Relaxed structures: La2Ir3RhGe4

Hydrostatic pressure was applied to La2Ir3RhGe4. The atoms and the lattice relaxed at each pressure.

La2Ir3RhGe4 (P-4m2), relaxed in PBEsol (VASP):
{"group": "P-4m2", "cell": {"a": 4.263, "c": 10.096}, "sites": [["Ge", "1c", 0.5, 0.5, 0.5], ["Ge", "1d", 0, 0, 0.5], ["Ge", "2g", 0, 0.5, 0.8712], ["Ir", "1b", 0.5, 0.5, 0], ["Ir", "2g", 0, 0.5, 0.6282], ["La", "2g", 0, 0.5, 0.2555], ["Rh", "1a", 0, 0, 0]]}

La2Ir3RhGe4 (P-4m2), relaxed in LDA (Quantum ESPRESSO):
{"group": "P-4m2", "cell": {"a": 4.236, "c": 10.01}, "sites": [["Ge", "1c", 0.5, 0.5, 0.5], ["Ge", "1d", 0, 0, 0.5], ["Ge", "2g", 0, 0.5, 0.8713], ["Ir", "1b", 0.5, 0.5, 0], ["Ir", "2g", 0, 0.5, 0.6278], ["La", "2g", 0, 0.5, 0.2553], ["Rh", "1a", 0, 0, 0]]}

La2Ir3RhGe4 (P-4m2), relaxed in r2SCAN+rVV10 (VASP):
{"group": "P-4m2", "cell": {"a": 4.289, "c": 10.114}, "sites": [["Ge", "1c", 0.5, 0.5, 0.5], ["Ge", "1d", 0, 0, 0.5], ["Ge", "2g", 0, 0.5, 0.8715], ["Ir", "1b", 0.5, 0.5, 0], ["Ir", "2g", 0, 0.5, 0.6277], ["La", "2g", 0, 0.5, 0.256], ["Rh", "1a", 0, 0, 0]]}

La2Ir3RhGe4 (P-4m2), at 5 GPa, relaxed in r2SCAN (VASP):
{"group": "P-4m2", "cell": {"a": 4.253, "c": 10.045}, "sites": [["Ge", "1c", 0.5, 0.5, 0.5], ["Ge", "1d", 0, 0, 0.5], ["Ge", "2g", 0, 0.5, 0.8714], ["Ir", "1b", 0.5, 0.5, 0], ["Ir", "2g", 0, 0.5, 0.6283], ["La", "2g", 0, 0.5, 0.2556], ["Rh", "1a", 0, 0, 0]]}

La2Ir3RhGe4 (P-4m2), at 5 GPa, relaxed in PBEsol (VASP):
{"group": "P-4m2", "cell": {"a": 4.22, "c": 10.011}, "sites": [["Ge", "1c", 0.5, 0.5, 0.5], ["Ge", "1d", 0, 0, 0.5], ["Ge", "2g", 0, 0.5, 0.8709], ["Ir", "1b", 0.5, 0.5, 0], ["Ir", "2g", 0, 0.5, 0.6288], ["La", "2g", 0, 0.5, 0.2552], ["Rh", "1a", 0, 0, 0]]}

La2Ir3RhGe4 (P-4m2), at 10 GPa, relaxed in r2SCAN (VASP):
{"group": "P-4m2", "cell": {"a": 4.214, "c": 9.968}, "sites": [["Ge", "1c", 0.5, 0.5, 0.5], ["Ge", "1d", 0, 0, 0.5], ["Ge", "2g", 0, 0.5, 0.8712], ["Ir", "1b", 0.5, 0.5, 0], ["Ir", "2g", 0, 0.5, 0.6289], ["La", "2g", 0, 0.5, 0.2553], ["Rh", "1a", 0, 0, 0]]}

La2Ir3RhGe4 (P-4m2), at 10 GPa, relaxed in PBEsol (VASP):
{"group": "P-4m2", "cell": {"a": 4.181, "c": 9.938}, "sites": [["Ge", "1c", 0.5, 0.5, 0.5], ["Ge", "1d", 0, 0, 0.5], ["Ge", "2g", 0, 0.5, 0.8706], ["Ir", "1b", 0.5, 0.5, 0], ["Ir", "2g", 0, 0.5, 0.6294], ["La", "2g", 0, 0.5, 0.2549], ["Rh", "1a", 0, 0, 0]]}

La2Ir3RhGe4 (P-4m2), at 20 GPa, relaxed in r2SCAN (VASP):
{"group": "P-4m2", "cell": {"a": 4.148, "c": 9.838}, "sites": [["Ge", "1c", 0.5, 0.5, 0.5], ["Ge", "1d", 0, 0, 0.5], ["Ge", "2g", 0, 0.5, 0.8708], ["Ir", "1b", 0.5, 0.5, 0], ["Ir", "2g", 0, 0.5, 0.6298], ["La", "2g", 0, 0.5, 0.2548], ["Rh", "1a", 0, 0, 0]]}

La2Ir3RhGe4 (P-4m2), at 20 GPa, relaxed in PBEsol (VASP):
{"group": "P-4m2", "cell": {"a": 4.116, "c": 9.814}, "sites": [["Ge", "1c", 0.5, 0.5, 0.5], ["Ge", "1d", 0, 0, 0.5], ["Ge", "2g", 0, 0.5, 0.8702], ["Ir", "1b", 0.5, 0.5, 0], ["Ir", "2g", 0, 0.5, 0.6303], ["La", "2g", 0, 0.5, 0.2544], ["Rh", "1a", 0, 0, 0]]}

La2Ir3RhGe4 (P-4m2), at 20 GPa, relaxed in LDA (Quantum ESPRESSO):
{"group": "P-4m2", "cell": {"a": 4.096, "c": 9.745}, "sites": [["Ge", "1c", 0.5, 0.5, 0.5], ["Ge", "1d", 0, 0, 0.5], ["Ge", "2g", 0, 0.5, 0.8702], ["Ir", "1b", 0.5, 0.5, 0], ["Ir", "2g", 0, 0.5, 0.6298], ["La", "2g", 0, 0.5, 0.2543], ["Rh", "1a", 0, 0, 0]]}

La2Ir3RhGe4 (P-4m2), at 20 GPa, relaxed in r2SCAN+rVV10 (VASP):
{"group": "P-4m2", "cell": {"a": 4.143, "c": 9.828}, "sites": [["Ge", "1c", 0.5, 0.5, 0.5], ["Ge", "1d", 0, 0, 0.5], ["Ge", "2g", 0, 0.5, 0.8706], ["Ir", "1b", 0.5, 0.5, 0], ["Ir", "2g", 0, 0.5, 0.6299], ["La", "2g", 0, 0.5, 0.2546], ["Rh", "1a", 0, 0, 0]]}
